Relaxed structures: SrCu2B2O6

One point defect at a time was put into SrCu2B2O6: O interstitial; F interstitial. The perfect cell has 44 atoms. Its lattice was held, and the atoms relaxed.

A neutral O interstitial in SrCu2B2O6 (I4/mcm), 44-atom cell, spin-polarized, not the ground state, relaxed in r2SCAN:
45
Lattice="0 0 -6.6446 0 9.0164 0 9.0164 0 0" pbc="T T T"
O 7.423 1.333 -6.625
O 6.045 5.871 -6.578
Cu 7.974 5.46 -6.399
O 7.885 3.627 -5.618
Sr 9.01 0.024 -5.057
Sr 4.536 4.471 -5.058
O 1.556 1.306 -3.453
O 5.357 0.849 -3.359
Cu 3.461 1.008 -3.39
O 7.663 1.513 -3.415
B 6.324 1.816 -3.388
B 1.846 2.661 -3.434
O 3.203 2.923 -3.403
O 6.022 3.155 -3.387
Cu 7.964 3.455 -3.408
O 0.897 3.621 -3.427
O 8.129 5.405 -3.398
Cu 1.011 5.519 -3.408
O 2.93 5.801 -3.419
B 7.169 6.354 -3.366
B 2.641 7.149 -3.387
O 1.293 7.438 -3.378
O 7.431 7.712 -3.383
Cu 5.517 7.969 -3.361
O 3.604 8.112 -3.36
O 5.815 6.064 -3.335
Sr 8.979 0.03 -1.737
Sr 4.532 4.502 -1.738
O 8.139 3.371 -1.19
Cu 0.95 3.466 -0.392
O 1.363 1.538 -0.211
O 5.843 2.914 -0.18
O 3.704 0.935 -0.091
Cu 5.614 1.106 -0.08
B 2.693 1.885 -0.129
B 7.347 2.837 -0.082
O 2.933 3.234 -0.107
O 0.87 5.379 -0.075
O 3.201 6.091 -0.111
B 1.836 6.345 -0.076
Cu 3.499 8.008 -0.08
O 5.443 8.212 -0.062
B 6.393 7.202 -0.018
O 7.741 7.441 -0.038
O 1.582 7.71 -0.044

A neutral O interstitial in SrCu2B2O6 (I4/mcm), 44-atom cell, spin-polarized, not the ground state, relaxed in PBEsol:
45
Lattice="0 0 -6.6515 0 8.9958 0 8.9958 0 0" pbc="T T T"
O 7.438 1.354 -6.562
O 6.026 5.849 -6.579
Cu 7.949 5.465 -6.376
O 7.811 3.704 -5.624
Sr 8.975 0.023 -5.051
Sr 4.573 4.431 -5.084
O 1.546 1.299 -3.457
O 0.891 3.622 -3.466
O 5.335 0.837 -3.385
Cu 3.446 1.005 -3.402
O 7.646 1.502 -3.409
B 6.303 1.805 -3.396
B 1.839 2.659 -3.45
O 3.203 2.915 -3.418
O 6 3.149 -3.394
Cu 7.942 3.444 -3.404
Cu 1.013 5.51 -3.405
O 2.925 5.78 -3.444
B 7.158 6.337 -3.351
B 2.635 7.133 -3.395
O 1.282 7.422 -3.359
O 7.414 7.701 -3.378
Cu 5.503 7.944 -3.377
O 3.6 8.098 -3.38
O 8.121 5.388 -3.346
O 5.798 6.044 -3.339
Sr 8.93 0.076 -1.716
Sr 4.52 4.477 -1.749
O 8.203 3.313 -1.18
Cu 0.966 3.452 -0.424
O 1.351 1.529 -0.219
O 5.853 2.94 -0.242
O 3.691 0.919 -0.093
Cu 5.609 1.111 -0.077
B 2.688 1.867 -0.134
B 7.348 2.849 -0.076
O 2.924 3.225 -0.112
O 0.852 5.351 -0.075
O 3.189 6.067 -0.132
B 1.822 6.321 -0.076
Cu 3.485 7.984 -0.08
O 5.417 8.189 -0.062
B 6.364 7.186 -0.015
O 7.722 7.422 -0.034
O 1.568 7.688 -0.022

A neutral F interstitial in SrCu2B2O6 (I4/mcm), 44-atom cell, spin-polarized, not the ground state, relaxed in r2SCAN:
45
Lattice="0 0 -6.6446 0 9.0164 0 9.0164 0 0" pbc="T T T"
O 7.488 1.29 -6.569
O 5.846 2.912 -6.575
O 6.101 5.788 -6.644
O 3.218 6.036 -6.569
O 7.737 7.423 -6.644
O 1.596 7.678 -6.575
B 6.393 7.132 -6.535
O 3.663 0.845 -6.371
Cu 5.573 0.992 -6.432
Cu 3.516 7.952 -6.432
O 5.44 8.085 -6.307
Sr 0.056 0.032 -4.988
Sr 4.476 4.452 -4.988
F 1.227 3.281 -4.747
B 1.735 2.773 -3.45
O 5.359 0.914 -3.432
Cu 3.426 1.083 -3.409
O 1.567 1.327 -3.372
O 3.182 2.941 -3.372
Cu 5.525 8 -3.437
O 3.594 8.166 -3.432
B 6.35 1.861 -3.307
O 6.089 3.212 -3.267
O 5.816 6.083 -3.349
B 2.647 7.175 -3.307
O 1.296 7.435 -3.267
O 7.442 7.708 -3.349
O 7.691 1.554 -3.211
O 2.954 5.834 -3.211
B 7.168 6.357 -3.249
Cu 8.02 3.477 -2.988
O 8.122 5.403 -3.022
Cu 1.031 5.504 -2.988
O 0.931 3.578 -2.533
Sr 4.526 4.488 -1.656
Sr 0.02 8.999 -1.656
Cu 1.086 3.423 -0.359
O 8.139 3.586 -0.272
O 0.922 5.386 -0.272
O 1.387 1.481 -0.179
O 3.027 3.121 -0.179
Cu 8.023 5.501 -0.151
B 2.718 1.79 -0.036
B 7.195 2.638 -0.031
B 1.87 6.329 -0.031

A neutral F interstitial in SrCu2B2O6 (I4/mcm), 44-atom cell, spin-polarized, not the ground state, relaxed in PBEsol:
45
Lattice="0 0 -6.6515 0 8.9958 0 8.9958 0 0" pbc="T T T"
O 7.474 1.284 -6.577
O 5.825 2.908 -6.576
O 3.214 6.02 -6.577
B 6.375 7.119 -6.551
O 1.59 7.669 -6.576
O 3.661 0.837 -6.379
Cu 5.562 0.993 -6.443
Cu 3.505 7.931 -6.443
O 5.419 8.075 -6.331
Sr 0.075 0.055 -4.99
Sr 4.443 4.423 -4.99
F 1.255 3.243 -4.752
B 1.725 2.773 -3.452
O 5.346 0.899 -3.416
Cu 3.419 1.079 -3.381
O 5.798 6.064 -3.36
O 7.43 7.695 -3.36
Cu 5.516 7.978 -3.432
O 3.599 8.147 -3.416
O 1.554 1.321 -3.344
B 6.335 1.85 -3.307
O 3.177 2.944 -3.344
O 6.066 3.205 -3.271
B 7.155 6.338 -3.264
B 2.648 7.159 -3.307
O 1.293 7.428 -3.271
O 7.683 1.55 -3.219
O 2.948 5.81 -3.219
Cu 7.997 3.469 -3.009
O 8.111 5.383 -3.043
Cu 1.029 5.497 -3.009
O 0.908 3.59 -2.546
Sr 4.505 4.468 -1.663
Sr 0.03 8.988 -1.663
Cu 1.084 3.414 -0.376
O 8.125 3.588 -0.265
O 0.91 5.369 -0.265
O 1.378 1.472 -0.18
O 3.026 3.119 -0.18
Cu 8.001 5.493 -0.153
B 2.713 1.785 -0.037
B 7.181 2.638 -0.03
O 6.083 5.769 -0.005
B 1.859 6.313 -0.03
O 7.724 7.41 -0.005
